Crystal record: NaYNi2F8 (I422)

The starting structure is that of NaEuCu2F8 (I422), with Cu replaced by Ni, and Eu replaced by Y.

VASP relaxed the atoms and the lattice in PBE+U, with PBE PAW potentials (F, Na_pv, Ni_pv, Y_sv), a 520 eV cutoff, Gaussian smearing of 0.05 eV, U = 6.2 eV on Ni d and 6×6×6 k-points along the computed cell's own vectors. r2SCAN was run once at that geometry, with no U, from the same starting spins. The spins are collinear and spin–orbit coupling is left out, so no moment has an orbital part. An atom's moment is the part within a sphere round it, so the atoms' moments needn't add up to the cell's. In a test, such moments on V to Ni lay typically 0.2 to 0.4 μB from measured ordered moments. In a test, a search of spin orders like the one below ended with antiparallel spins for three in four known antiferromagnets, and with parallel ones for seven in eight ferromagnets.

Computing times, on virtual CPUs of a shared Intel Xeon server
Method | k-points | Work | Runs | Total CPU time
PBE+U (VASP) | 6×6×6 | 1 cell of 12 atoms, relaxed | 5 | 1.8 h
r2SCAN (VASP) | 6×6×6 | 1 cell of 12 atoms, fixed geometry | 1 | 43 min
A total includes any relaxation, mostly from another method's geometry, and further runs for band edges, spin states, other properties or references, whose cells and meshes can differ.

A machine-learned potential finds that the relaxed structure, once disturbed, distorts and gains about 9 meV per atom or more. The PBE+U formation energy is against the pure elements, each relaxed by the same method but with no U on Ni. It includes the fitted corrections of Wang et al. (2021) that the Materials Project uses: −0.462 eV for each F and −2.541 eV for each Ni. In a test on known compounds, such values lay typically 0.05 eV per atom from measured enthalpies, and over 0.18 in one case of ten. It doesn't show whether the crystal is stable against other compounds.

Property | Method and value
Net spin moment of the 12-atom cell | PBE+U gives 4.00 μB, r2SCAN gives 4.00 μB
Formation energy | PBE+U gives −3.103 eV/atom
Volume | PBE+U gives 12.61 Å³ per atom

In PBE+U the state given has parallel spins, and a gap at the computed k-points. Its spins started with sizes of 3 μB on Ni. The crystal was first relaxed from a start with parallel spins, and two other patterns of signs were then tried at that geometry. The first state is the one given. The nearest other had antiparallel spins that cancel, and lay within 1 meV per atom of Ni of it, above or below. So small a difference leaves the true order open. The relaxation kept the symmetry of the atoms and their starting spins. Any distortions of under 0.02 Å were then averaged out.

The crystal is tetragonal, I422 (No. 97), with a = 5.377 Å, c = 10.471 Å. These and the sites are of the conventional cell, and the computed one has 12 atoms.

Element | Site | Position | Spin moment in PBE+U (μB) | Spin moment in r2SCAN (μB)
F | 16k | 0.1822, 0.2982, 0.1241 | 0.03 | 0.04
Na | 2b | 0, 0, 1/2 | 0.00 | 0.00
Ni | 4d | 0, 1/2, 1/4 | 1.84 | 1.77
Y | 2a | 0, 0, 0 | 0.01 | 0.01